Relaxed structures: Pb2Sn8Se5Te5

Biaxial strain was applied to Pb2Sn8Se5Te5 in the (001) plane. Positive strain is tensile. Indices refer to the conventional cell of the ordered crystal (Cm). On the tetragonal axes of the simpler crystal in which Se and Te aren't told apart, (001) is of the type {101}. The atoms and the rest of the lattice relaxed, so that the only stress is the imposed one.

Pb2Sn8Se5Te5 (Cm), relaxed in PBEsol (VASP):
{"group": "Cm", "cell": {"a": 31.213, "b": 4.348, "c": 8.687, "beta": 98.41}, "sites": [["Pb", "2a", 0.4984, 0.5, 0.5014], ["Pb", "2a", 0.4997, 0.5, 0.0018], ["Se", "2a", 0.0003, 0.5, 0.7496], ["Se", "2a", 0.0045, 0.5, 0.2528], ["Se", "2a", 0.1001, 0, 0.5494], ["Se", "2a", 0.2024, 0.5, 0.3468], ["Se", "2a", 0.4008, 0.5, 0.4484], ["Sn", "2a", 0.0955, 0.5, 0.787], ["Sn", "2a", 0.0975, 0.5, 0.3128], ["Sn", "2a", 0.1959, 0, 0.5883], ["Sn", "2a", 0.2009, 0, 0.1163], ["Sn", "2a", 0.2965, 0.5, 0.3983], ["Sn", "2a", 0.2977, 0.5, 0.8976], ["Sn", "2a", 0.4021, 0, 0.6896], ["Sn", "2a", 0.4032, 0, 0.2172], ["Te", "2a", 0.1028, 0, 0.0507], ["Te", "2a", 0.1983, 0.5, 0.8459], ["Te", "2a", 0.3002, 0, 0.6484], ["Te", "2a", 0.304, 0, 0.15], ["Te", "2a", 0.3992, 0.5, 0.9477]]}

Pb2Sn8Se5Te5 (Cm), relaxed in LDA (CP2K):
{"group": "Cm", "cell": {"a": 31.016, "b": 4.306, "c": 8.672, "beta": 99.05}, "sites": [["Pb", "2a", 0.0001, 0, 0.0139], ["Pb", "2a", 0.498, 0.5, 0.5125], ["Se", "2a", 0.0003, 0.5, 0.7459], ["Se", "2a", 0.0046, 0.5, 0.249], ["Se", "2a", 0.0998, 0, 0.54], ["Se", "2a", 0.2033, 0.5, 0.3376], ["Se", "2a", 0.4018, 0.5, 0.4419], ["Sn", "2a", 0.0949, 0.5, 0.7939], ["Sn", "2a", 0.0965, 0.5, 0.3195], ["Sn", "2a", 0.195, 0, 0.5929], ["Sn", "2a", 0.2009, 0, 0.1208], ["Sn", "2a", 0.2964, 0.5, 0.4001], ["Sn", "2a", 0.2981, 0.5, 0.8996], ["Sn", "2a", 0.4016, 0, 0.698], ["Sn", "2a", 0.403, 0, 0.2256], ["Te", "2a", 0.1027, 0, 0.0432], ["Te", "2a", 0.1986, 0.5, 0.8379], ["Te", "2a", 0.3002, 0, 0.6418], ["Te", "2a", 0.3042, 0, 0.1437], ["Te", "2a", 0.4001, 0.5, 0.9423]]}

Pb2Sn8Se5Te5 (Cm), -0.8% biaxial strain in the (001) plane, relaxed in r2SCAN (VASP):
{"group": "Cm", "cell": {"a": 31.753, "b": 4.357, "c": 9.024, "beta": 99.8}, "sites": [["Pb", "2a", 0.0022, 0, 0.4798], ["Pb", "2a", 0.4994, 0.5, 0.9791], ["Se", "2a", 0.0979, 0, 0.5671], ["Se", "2a", 0.2947, 0, 0.6721], ["Se", "2a", 0.4005, 0.5, 0.4648], ["Se", "2a", 0.4937, 0, 0.7482], ["Se", "2a", 0.4986, 0, 0.2516], ["Sn", "2a", 0.0987, 0.5, 0.7709], ["Sn", "2a", 0.1005, 0.5, 0.2969], ["Sn", "2a", 0.2018, 0, 0.1008], ["Sn", "2a", 0.2041, 0, 0.6002], ["Sn", "2a", 0.2986, 0.5, 0.8769], ["Sn", "2a", 0.306, 0.5, 0.4017], ["Sn", "2a", 0.4043, 0, 0.6743], ["Sn", "2a", 0.4052, 0, 0.1974], ["Te", "2a", 0.1001, 0, 0.0646], ["Te", "2a", 0.1957, 0.5, 0.8616], ["Te", "2a", 0.2002, 0.5, 0.3634], ["Te", "2a", 0.3011, 0, 0.1691], ["Te", "2a", 0.3968, 0.5, 0.9595]]}

Pb2Sn8Se5Te5 (Cm), -0.8% biaxial strain in the (001) plane, relaxed in PBEsol (VASP):
{"group": "Cm", "cell": {"a": 30.964, "b": 4.314, "c": 8.731, "beta": 97.97}, "sites": [["Pb", "2a", 0.0002, 0, 0.9983], ["Pb", "2a", 0.0012, 0, 0.4992], ["Se", "2a", 0.0002, 0.5, 0.2507], ["Se", "2a", 0.1, 0, 0.5522], ["Se", "2a", 0.2981, 0, 0.6522], ["Se", "2a", 0.4003, 0.5, 0.4503], ["Se", "2a", 0.496, 0, 0.7474], ["Sn", "2a", 0.0961, 0.5, 0.7827], ["Sn", "2a", 0.0975, 0.5, 0.3098], ["Sn", "2a", 0.2023, 0, 0.1025], ["Sn", "2a", 0.2025, 0, 0.6015], ["Sn", "2a", 0.2989, 0.5, 0.8831], ["Sn", "2a", 0.3036, 0.5, 0.4111], ["Sn", "2a", 0.4016, 0, 0.6884], ["Sn", "2a", 0.4043, 0, 0.2141], ["Te", "2a", 0.1012, 0, 0.0526], ["Te", "2a", 0.1962, 0.5, 0.8501], ["Te", "2a", 0.2001, 0.5, 0.3517], ["Te", "2a", 0.3022, 0, 0.1532], ["Te", "2a", 0.3975, 0.5, 0.9491]]}

Pb2Sn8Se5Te5 (Cm), -0.8% biaxial strain in the (001) plane, relaxed in LDA (CP2K):
{"group": "Cm", "cell": {"a": 30.76, "b": 4.272, "c": 8.721, "beta": 98.49}, "sites": [["Pb", "2a", 0.0014, 0, 0.4869], ["Pb", "2a", 0.4996, 0.5, 0.985], ["Se", "2a", 0.0004, 0.5, 0.2549], ["Se", "2a", 0.0993, 0, 0.5599], ["Se", "2a", 0.2975, 0, 0.6618], ["Se", "2a", 0.4009, 0.5, 0.4608], ["Se", "2a", 0.496, 0, 0.7514], ["Sn", "2a", 0.0963, 0.5, 0.7741], ["Sn", "2a", 0.0977, 0.5, 0.3014], ["Sn", "2a", 0.2015, 0, 0.0999], ["Sn", "2a", 0.2026, 0, 0.5992], ["Sn", "2a", 0.2988, 0.5, 0.8776], ["Sn", "2a", 0.3041, 0.5, 0.4056], ["Sn", "2a", 0.4026, 0, 0.6805], ["Sn", "2a", 0.4045, 0, 0.2059], ["Te", "2a", 0.1004, 0, 0.0592], ["Te", "2a", 0.1963, 0.5, 0.8573], ["Te", "2a", 0.2004, 0.5, 0.3591], ["Te", "2a", 0.3019, 0, 0.1618], ["Te", "2a", 0.3978, 0.5, 0.9576]]}

Pb2Sn8Se5Te5 (Cm), -1.6% biaxial strain in the (001) plane, relaxed in r2SCAN (VASP):
{"group": "Cm", "cell": {"a": 31.492, "b": 4.322, "c": 9.085, "beta": 99.11}, "sites": [["Pb", "2a", 0.0009, 0, 0.023], ["Pb", "2a", 0.4983, 0.5, 0.5217], ["Se", "2a", 0.0055, 0.5, 0.2513], ["Se", "2a", 0.0987, 0, 0.5333], ["Se", "2a", 0.2046, 0.5, 0.3282], ["Se", "2a", 0.4011, 0.5, 0.4308], ["Se", "2a", 0.4999, 0, 0.7473], ["Sn", "2a", 0.0956, 0.5, 0.8034], ["Sn", "2a", 0.0961, 0.5, 0.3263], ["Sn", "2a", 0.1954, 0, 0.5995], ["Sn", "2a", 0.2019, 0, 0.1248], ["Sn", "2a", 0.2967, 0.5, 0.4011], ["Sn", "2a", 0.2987, 0.5, 0.9002], ["Sn", "2a", 0.4011, 0, 0.7037], ["Sn", "2a", 0.4021, 0, 0.2295], ["Te", "2a", 0.1028, 0, 0.0389], ["Te", "2a", 0.1982, 0.5, 0.8306], ["Te", "2a", 0.2991, 0, 0.6356], ["Te", "2a", 0.3039, 0, 0.1373], ["Te", "2a", 0.3995, 0.5, 0.9333]]}

Pb2Sn8Se5Te5 (Cm), -1.6% biaxial strain in the (001) plane, relaxed in PBEsol (VASP):
{"group": "Cm", "cell": {"a": 30.715, "b": 4.279, "c": 8.777, "beta": 97.47}, "sites": [["Pb", "2a", 0.4992, 0.5, 0.5004], ["Pb", "2a", 0.5, 0.5, 0.0017], ["Se", "2a", 0.0036, 0.5, 0.2523], ["Se", "2a", 0.0994, 0, 0.5499], ["Se", "2a", 0.2013, 0.5, 0.3486], ["Se", "2a", 0.3994, 0.5, 0.447], ["Se", "2a", 0.4994, 0, 0.749], ["Sn", "2a", 0.0959, 0.5, 0.7851], ["Sn", "2a", 0.0992, 0.5, 0.3106], ["Sn", "2a", 0.1968, 0, 0.5896], ["Sn", "2a", 0.2014, 0, 0.1176], ["Sn", "2a", 0.2978, 0.5, 0.8977], ["Sn", "2a", 0.2984, 0.5, 0.3989], ["Sn", "2a", 0.4028, 0, 0.691], ["Sn", "2a", 0.4044, 0, 0.2173], ["Te", "2a", 0.1023, 0, 0.051], ["Te", "2a", 0.1975, 0.5, 0.8475], ["Te", "2a", 0.2996, 0, 0.6484], ["Te", "2a", 0.3036, 0, 0.1498], ["Te", "2a", 0.3984, 0.5, 0.9468]]}

Pb2Sn8Se5Te5 (Cm), -1.6% biaxial strain in the (001) plane, relaxed in LDA (CP2K):
{"group": "Cm", "cell": {"a": 30.511, "b": 4.237, "c": 8.771, "beta": 97.89}, "sites": [["Pb", "2a", 0.0006, 0, 0.0165], ["Pb", "2a", 0.4992, 0.5, 0.5138], ["Se", "2a", 0.0033, 0.5, 0.2483], ["Se", "2a", 0.0986, 0, 0.5385], ["Se", "2a", 0.2015, 0.5, 0.3386], ["Se", "2a", 0.3997, 0.5, 0.4383], ["Se", "2a", 0.4991, 0, 0.7444], ["Sn", "2a", 0.096, 0.5, 0.7945], ["Sn", "2a", 0.0984, 0.5, 0.3194], ["Sn", "2a", 0.1966, 0, 0.5958], ["Sn", "2a", 0.2015, 0, 0.1239], ["Sn", "2a", 0.2985, 0.5, 0.4014], ["Sn", "2a", 0.2988, 0.5, 0.9005], ["Sn", "2a", 0.4029, 0, 0.6986], ["Sn", "2a", 0.4043, 0, 0.2255], ["Te", "2a", 0.1018, 0, 0.0418], ["Te", "2a", 0.1977, 0.5, 0.8386], ["Te", "2a", 0.2992, 0, 0.6403], ["Te", "2a", 0.3032, 0, 0.1419], ["Te", "2a", 0.3992, 0.5, 0.9392]]}

Pb2Sn8Se5Te5 (Cm), -2.4% biaxial strain in the (001) plane, relaxed in r2SCAN (VASP):
{"group": "Cm", "cell": {"a": 31.233, "b": 4.287, "c": 9.147, "beta": 98.37}, "sites": [["Pb", "2a", 0.0011, 0, 0.025], ["Pb", "2a", 0.4988, 0.5, 0.5224], ["Se", "2a", 0.0047, 0.5, 0.2511], ["Se", "2a", 0.098, 0, 0.5316], ["Se", "2a", 0.2036, 0.5, 0.3294], ["Se", "2a", 0.4, 0.5, 0.4287], ["Se", "2a", 0.4991, 0, 0.7463], ["Sn", "2a", 0.0963, 0.5, 0.8037], ["Sn", "2a", 0.0968, 0.5, 0.3262], ["Sn", "2a", 0.1964, 0, 0.6008], ["Sn", "2a", 0.2022, 0, 0.1269], ["Sn", "2a", 0.2975, 0.5, 0.402], ["Sn", "2a", 0.2991, 0.5, 0.9012], ["Sn", "2a", 0.4022, 0, 0.7038], ["Sn", "2a", 0.4028, 0, 0.2293], ["Te", "2a", 0.1023, 0, 0.0376], ["Te", "2a", 0.1978, 0.5, 0.8312], ["Te", "2a", 0.2987, 0, 0.6348], ["Te", "2a", 0.3036, 0, 0.1365], ["Te", "2a", 0.3991, 0.5, 0.9315]]}

Pb2Sn8Se5Te5 (Cm), -2.4% biaxial strain in the (001) plane, relaxed in PBEsol (VASP):
{"group": "Cm", "cell": {"a": 30.466, "b": 4.244, "c": 8.828, "beta": 96.97}, "sites": [["Pb", "2a", 0, 0, 0.0022], ["Pb", "2a", 0.4994, 0.5, 0.5008], ["Se", "2a", 0.0033, 0.5, 0.2525], ["Se", "2a", 0.0992, 0, 0.5498], ["Se", "2a", 0.2009, 0.5, 0.3489], ["Se", "2a", 0.399, 0.5, 0.4457], ["Se", "2a", 0.4992, 0, 0.7492], ["Sn", "2a", 0.0959, 0.5, 0.7849], ["Sn", "2a", 0.0997, 0.5, 0.31], ["Sn", "2a", 0.1969, 0, 0.5905], ["Sn", "2a", 0.2015, 0, 0.1183], ["Sn", "2a", 0.2977, 0.5, 0.8974], ["Sn", "2a", 0.2989, 0.5, 0.3987], ["Sn", "2a", 0.4029, 0, 0.6918], ["Sn", "2a", 0.4047, 0, 0.2177], ["Te", "2a", 0.1022, 0, 0.0508], ["Te", "2a", 0.1973, 0.5, 0.8479], ["Te", "2a", 0.2995, 0, 0.6479], ["Te", "2a", 0.3035, 0, 0.1491], ["Te", "2a", 0.3982, 0.5, 0.9457]]}

Pb2Sn8Se5Te5 (Cm), -2.4% biaxial strain in the (001) plane, relaxed in LDA (CP2K):
{"group": "Cm", "cell": {"a": 30.263, "b": 4.203, "c": 8.824, "beta": 97.3}, "sites": [["Pb", "2a", 0.0007, 0, 0.018], ["Pb", "2a", 0.4996, 0.5, 0.5146], ["Se", "2a", 0.0028, 0.5, 0.2485], ["Se", "2a", 0.0983, 0, 0.538], ["Se", "2a", 0.2008, 0.5, 0.339], ["Se", "2a", 0.3991, 0.5, 0.4367], ["Se", "2a", 0.4988, 0, 0.7442], ["Sn", "2a", 0.0963, 0.5, 0.795], ["Sn", "2a", 0.0992, 0.5, 0.3195], ["Sn", "2a", 0.197, 0, 0.5969], ["Sn", "2a", 0.2017, 0, 0.1249], ["Sn", "2a", 0.2989, 0.5, 0.9006], ["Sn", "2a", 0.2993, 0.5, 0.4017], ["Sn", "2a", 0.4033, 0, 0.6988], ["Sn", "2a", 0.4047, 0, 0.2251], ["Te", "2a", 0.1016, 0, 0.0413], ["Te", "2a", 0.1974, 0.5, 0.8388], ["Te", "2a", 0.299, 0, 0.6396], ["Te", "2a", 0.3029, 0, 0.1411], ["Te", "2a", 0.3989, 0.5, 0.9377]]}

Pb2Sn8Se5Te5 (Cm), -2.4% biaxial strain in the (001) plane, other dimensions held, relaxed in r2SCAN (VASP):
{"group": "Cm", "cell": {"a": 31.244, "b": 4.287, "c": 8.964, "beta": 100.14}, "sites": [["Pb", "2a", 0.002, 0, 0.4833], ["Pb", "2a", 0.4995, 0.5, 0.9824], ["Se", "2a", 0.0992, 0, 0.5635], ["Se", "2a", 0.2957, 0, 0.6697], ["Se", "2a", 0.4008, 0.5, 0.4621], ["Se", "2a", 0.4943, 0, 0.7476], ["Se", "2a", 0.5, 0, 0.2513], ["Sn", "2a", 0.0976, 0.5, 0.7722], ["Sn", "2a", 0.0992, 0.5, 0.2984], ["Sn", "2a", 0.2017, 0, 0.1021], ["Sn", "2a", 0.203, 0, 0.6008], ["Sn", "2a", 0.2984, 0.5, 0.8785], ["Sn", "2a", 0.3051, 0.5, 0.4045], ["Sn", "2a", 0.4031, 0, 0.6753], ["Sn", "2a", 0.4047, 0, 0.1996], ["Te", "2a", 0.1005, 0, 0.0612], ["Te", "2a", 0.1958, 0.5, 0.8605], ["Te", "2a", 0.2007, 0.5, 0.3622], ["Te", "2a", 0.3018, 0, 0.1673], ["Te", "2a", 0.3969, 0.5, 0.9576]]}

Pb2Sn8Se5Te5 (Cm), -2.4% biaxial strain in the (001) plane, other dimensions held, relaxed in PBEsol (VASP):
{"group": "Cm", "cell": {"a": 30.464, "b": 4.244, "c": 8.683, "beta": 98.18}, "sites": [["Pb", "2a", 0, 0, 0.0008], ["Pb", "2a", 0.4992, 0.5, 0.4994], ["Se", "2a", 0.0038, 0.5, 0.2525], ["Se", "2a", 0.099, 0, 0.551], ["Se", "2a", 0.2012, 0.5, 0.3495], ["Se", "2a", 0.3989, 0.5, 0.4493], ["Se", "2a", 0.4989, 0, 0.7492], ["Sn", "2a", 0.0956, 0.5, 0.785], ["Sn", "2a", 0.0999, 0.5, 0.3112], ["Sn", "2a", 0.1967, 0, 0.5869], ["Sn", "2a", 0.2018, 0, 0.1154], ["Sn", "2a", 0.2976, 0.5, 0.8977], ["Sn", "2a", 0.2989, 0.5, 0.3989], ["Sn", "2a", 0.4026, 0, 0.6886], ["Sn", "2a", 0.4051, 0, 0.2151], ["Te", "2a", 0.1024, 0, 0.0519], ["Te", "2a", 0.1971, 0.5, 0.8482], ["Te", "2a", 0.2992, 0, 0.6495], ["Te", "2a", 0.3039, 0, 0.1511], ["Te", "2a", 0.3982, 0.5, 0.9487]]}

Pb2Sn8Se5Te5 (Cm), -2.4% biaxial strain in the (001) plane, other dimensions held, relaxed in LDA (CP2K):
{"group": "Cm", "cell": {"a": 30.265, "b": 4.203, "c": 8.669, "beta": 98.83}, "sites": [["Pb", "2a", 0.001, 0, 0.4915], ["Pb", "2a", 0.4997, 0.5, 0.9895], ["Se", "2a", 0.0009, 0.5, 0.2534], ["Se", "2a", 0.1003, 0, 0.5568], ["Se", "2a", 0.2983, 0, 0.6584], ["Se", "2a", 0.4013, 0.5, 0.4572], ["Se", "2a", 0.4963, 0, 0.7501], ["Sn", "2a", 0.0955, 0.5, 0.7776], ["Sn", "2a", 0.0974, 0.5, 0.3045], ["Sn", "2a", 0.2014, 0, 0.5995], ["Sn", "2a", 0.2017, 0, 0.1006], ["Sn", "2a", 0.2985, 0.5, 0.8796], ["Sn", "2a", 0.3038, 0.5, 0.408], ["Sn", "2a", 0.4012, 0, 0.6834], ["Sn", "2a", 0.4044, 0, 0.2093], ["Te", "2a", 0.1009, 0, 0.0563], ["Te", "2a", 0.1964, 0.5, 0.8547], ["Te", "2a", 0.2008, 0.5, 0.3564], ["Te", "2a", 0.3024, 0, 0.1585], ["Te", "2a", 0.3979, 0.5, 0.9547]]}
